Relaxed structures: Ti6PtIn

In Ti6PtIn, every In atom was replaced by Ga, Sn or Au. Each began in the structure of Ti6PtIn, and the atoms and the lattice relaxed within its symmetry.

Ti6PtIn (Pm-3), relaxed in rSCAN (VASP):
{"group": "Pm-3", "cell": {"a": 5.119}, "sites": [["In", "1b", 0.5, 0.5, 0.5], ["Pt", "1a", 0, 0, 0], ["Ti", "6f", 0, 0.5, 0.2397]]}

Ti6PtIn (Pm-3), relaxed in MS-B86bl (VASP):
{"group": "Pm-3", "cell": {"a": 5.128}, "sites": [["In", "1b", 0.5, 0.5, 0.5], ["Pt", "1a", 0, 0, 0], ["Ti", "6f", 0, 0.5, 0.2413]]}

Ti6PtGa (Pm-3), relaxed in PBEsol (our DFT code):
{"group": "Pm-3", "cell": {"a": 4.992}, "sites": [["Ga", "1b", 0.5, 0.5, 0.5], ["Pt", "1a", 0, 0, 0], ["Ti", "6f", 0, 0.5, 0.2465]]}

Ti6PtGa (Pm-3), relaxed in rSCAN (VASP):
{"group": "Pm-3", "cell": {"a": 5.037}, "sites": [["Ga", "1b", 0.5, 0.5, 0.5], ["Pt", "1a", 0, 0, 0], ["Ti", "6f", 0, 0.5, 0.245]]}

Ti6PtGa (Pm-3), relaxed in MS-B86bl (VASP):
{"group": "Pm-3", "cell": {"a": 5.053}, "sites": [["Ga", "1b", 0.5, 0.5, 0.5], ["Pt", "1a", 0, 0, 0], ["Ti", "6f", 0, 0.5, 0.2461]]}

Ti6PtSn (Pm-3), relaxed in rSCAN (VASP):
{"group": "Pm-3", "cell": {"a": 5.116}, "sites": [["Pt", "1a", 0, 0, 0], ["Sn", "1b", 0.5, 0.5, 0.5], ["Ti", "6f", 0, 0.5, 0.2396]]}

Ti6PtSn (Pm-3), relaxed in MS-B86bl (VASP):
{"group": "Pm-3", "cell": {"a": 5.124}, "sites": [["Pt", "1a", 0, 0, 0], ["Sn", "1b", 0.5, 0.5, 0.5], ["Ti", "6f", 0, 0.5, 0.241]]}

Ti6PtAu (Pm-3), relaxed in rSCAN (VASP):
{"group": "Pm-3", "cell": {"a": 5.052}, "sites": [["Au", "1b", 0.5, 0.5, 0.5], ["Pt", "1a", 0, 0, 0], ["Ti", "6f", 0, 0.5, 0.2463]]}

Ti6PtAu (Pm-3), relaxed in MS-B86bl (VASP):
{"group": "Pm-3", "cell": {"a": 5.059}, "sites": [["Au", "1b", 0.5, 0.5, 0.5], ["Pt", "1a", 0, 0, 0], ["Ti", "6f", 0, 0.5, 0.2476]]}

Ti6PtAu (Pm-3), held on the lattice of Ti6PtIn, relaxed in r2SCAN (our DFT code):
{"group": "Pm-3", "cell": {"a": 5.121}, "sites": [["Au", "1b", 0.5, 0.5, 0.5], ["Pt", "1a", 0, 0, 0], ["Ti", "6f", 0, 0.5, 0.2463]]}

Ti6PtAu (Pm-3), held on the lattice of Ti6PtIn, relaxed in PBEsol (our DFT code):
{"group": "Pm-3", "cell": {"a": 5.073}, "sites": [["Au", "1b", 0.5, 0.5, 0.5], ["Pt", "1a", 0, 0, 0], ["Ti", "6f", 0, 0.5, 0.2467]]}

Ti6PtAu (Pm-3), held on the lattice of Ti6PtIn, relaxed in rSCAN (VASP):
{"group": "Pm-3", "cell": {"a": 5.119}, "sites": [["Au", "1b", 0.5, 0.5, 0.5], ["Pt", "1a", 0, 0, 0], ["Ti", "6f", 0, 0.5, 0.2463]]}

Ti6PtAu (Pm-3), held on the lattice of Ti6PtIn, relaxed in MS-B86bl (VASP):
{"group": "Pm-3", "cell": {"a": 5.128}, "sites": [["Au", "1b", 0.5, 0.5, 0.5], ["Pt", "1a", 0, 0, 0], ["Ti", "6f", 0, 0.5, 0.2477]]}
